Monoclinic MnRh2 from first principles

MnRh2 was built from MnPd2 (C2/m) by replacing Pd by Rh.

Method
We optimised the atoms and lattice with plane-wave r2SCAN, keeping the symmetry. For comparison we relaxed it with the hybrid HSE06 and PBEsol.

Computing times, on virtual CPUs of a shared AMD EPYC server
Method | k-points | One run
r2SCAN | 11×11×8 | 2.1 min on 2 CPUs
PBEsol | 11×11×8 | 2.5 min on 1 CPU
r2SCAN+rVV10 | 11×11×8 | 59 s on 2 CPUs
HSE06 | 9×9×7 | 63 s on 12 CPUs
PBEsol+DMFT (w2dynamics) | 10×10×6 | not given
One run is the wall time to compute the 6-atom cell from scratch, at fixed geometry with those k-points, plus any analysis of its bands, orbitals and charges, which differs between methods. DMFT's k-points and times are for primitive cells, which can have fewer atoms, and one run covers its bands and all the iterations of its loop.

r2SCAN tends to overstate a metal's moments. The formation energy's elemental references include antiferromagnetic fcc Mn. HSE06 tends to make a metal's bands too wide and its moments too large, so a GGA is often nearer to measurement. The density of states is a broadened average over interpolated bands, and can be 20% or more from the value at the Fermi level itself. Bulk MnRh2 was computed with parallel spins. At its relaxed geometry under PBEsol, the lower of two antiparallel starts ends about 100 meV per magnetic atom lower, so the moment, gap and stability given are not the ground state's. That test may not hold for r2SCAN, which finds much larger moments.

Structure
data_MnRh2
_symmetry_space_group_name_H-M 'C2/m'
_symmetry_Int_Tables_number 12
_cell_length_a 8.38
_cell_length_b 3.85
_cell_length_c 5.352
_cell_angle_alpha 90
_cell_angle_beta 105.61
_cell_angle_gamma 90
loop_
_atom_site_label
_atom_site_fract_x
_atom_site_fract_y
_atom_site_fract_z
Mn1 0.3413 0 0.1756
Rh1 0 0 0
Rh2 0 0 0.5
Rh3 0.3289 0 0.6701

Properties
Property | r2SCAN | HSE06 | PBEsol
Formation energy (eV/atom) | −0.228 | −0.278 | −0.064
Spin moment per atom (μB) | 1.19 | 1.36 | 0.88
Volume per atom (Å³) | 13.86 | 14.14 | 13.08
Bulk modulus (GPa) | n/a | n/a | 212
Density of states at E_F (states/eV per atom) | 1.02 | 0.62 | 1.26

It has no band gap in r2SCAN. It has none in HSE06 either. Dynamical mean-field theory (PBEsol+DMFT in w2dynamics; U = 6 eV and J = 0.76 eV on Mn d; U = 4.5 eV and J = 0.67 eV on Rh d) describes the paramagnet at 600 K. Such results depend on U and J. The paramagnet is a bad metal, in which d electrons of Mn scatter too strongly to form quasiparticles, so it has no mass enhancement. It has unscreened d moments of up to 3.6 μB.

Stability
At 0 K, r2SCAN finds no imaginary vibration at the zone centre.